Relaxed structures: La6NiSn2

One point defect at a time was put into La6NiSn2: Sn vacancy; La interstitial. The perfect cell has 27 atoms. Its lattice was held, and the atoms relaxed.

La6NiSn2 (P31m), relaxed in r2SCAN:
{"group": "P31m", "cell": {"a": 8.46, "c": 4.514}, "sites": [["La", "3c", 0, 0.4286, 0], ["La", "3c", 0, 0.7805, 0.5], ["Ni", "1a", 0, 0, 0.0002], ["Sn", "2b", "1/3", "2/3", 0.5]]}

La6NiSn2 (P31m), relaxed in PBEsol:
{"group": "P31m", "cell": {"a": 8.384, "c": 4.34}, "sites": [["La", "3c", 0, 0.4207, 0.9999], ["La", "3c", 0, 0.7734, 0.5001], ["Ni", "1a", 0, 0, 0.0003], ["Sn", "2b", "1/3", "2/3", 0.4998]]}

La6NiSn2 (P31m), relaxed in r2SCAN+SOC:
{"group": "P31m", "cell": {"a": 8.467, "c": 4.509}, "sites": [["La", "3c", 0, 0.4284, 0], ["La", "3c", 0, 0.7799, 0.5], ["Ni", "1a", 0, 0, 0.0002], ["Sn", "2b", "1/3", "2/3", 0.5]]}

A neutral Sn vacancy in La6NiSn2 (P31m), 27-atom cell, relaxed in r2SCAN (doubtful: the cells may differ in a second way, such as a distortion that only some of them made, so their differences needn't come from the stated change):
{"group": "R3", "cell": {"a": 14.654, "c": 13.542}, "sites": [["La", "9b", 0.069, 0.2636, 0.5032], ["La", "9b", 0.0739, 0.2576, 0.1775], ["La", "9b", 0.075, 0.2546, 0.8209], ["La", "9b", 0.1846, 0.7063, 0.329], ["La", "9b", 0.1925, 0.7208, 0.6689], ["La", "9b", 0.1934, 0.7237, 0.0008], ["Ni", "9b", 0.0226, 0.3105, 0.0004], ["Sn", "3a", 0, 0, 0.166], ["Sn", "3a", 0, 0, 0.5012], ["Sn", "9b", 0.0037, 0.6685, 0.4991]]}

A neutral Sn vacancy in La6NiSn2 (P31m), 27-atom cell, relaxed in PBEsol:
{"group": "R3", "cell": {"a": 14.522, "c": 13.02}, "sites": [["La", "9b", 0.073, 0.2591, 0.8372], ["La", "9b", 0.0764, 0.4898, 0.833], ["La", "9b", 0.0764, 0.2557, 0.4958], ["La", "9b", 0.1922, 0.1391, 0.6651], ["La", "9b", 0.1927, 0.1406, 0.0025], ["La", "9b", 0.1929, 0.7235, 0.0001], ["Ni", "9b", 0.0002, 0.3373, 0.9993], ["Sn", "3a", 0, 0, 0.4962], ["Sn", "3a", 0, 0, 0.8362], ["Sn", "9b", 0.0007, 0.6694, 0.8339]]}

A neutral Sn vacancy in La6NiSn2 (P31m), 27-atom cell, relaxed in r2SCAN+SOC (doubtful: the cells may differ in a second way, such as a distortion that only some of them made, so their differences needn't come from the stated change):
{"group": "R3", "cell": {"a": 14.666, "c": 13.527}, "sites": [["La", "9b", 0.0694, 0.2633, 0.8366], ["La", "9b", 0.0739, 0.2574, 0.5106], ["La", "9b", 0.0753, 0.2548, 0.1542], ["La", "9b", 0.1848, 0.7066, 0.6625], ["La", "9b", 0.1924, 0.7209, 0.0021], ["La", "9b", 0.1933, 0.7234, 0.3341], ["Ni", "9b", 0.0215, 0.3113, 0.3338], ["Sn", "3a", 0, 0, 0.4992], ["Sn", "3a", 0, 0, 0.8344], ["Sn", "9b", 0.0035, 0.6684, 0.8325]]}
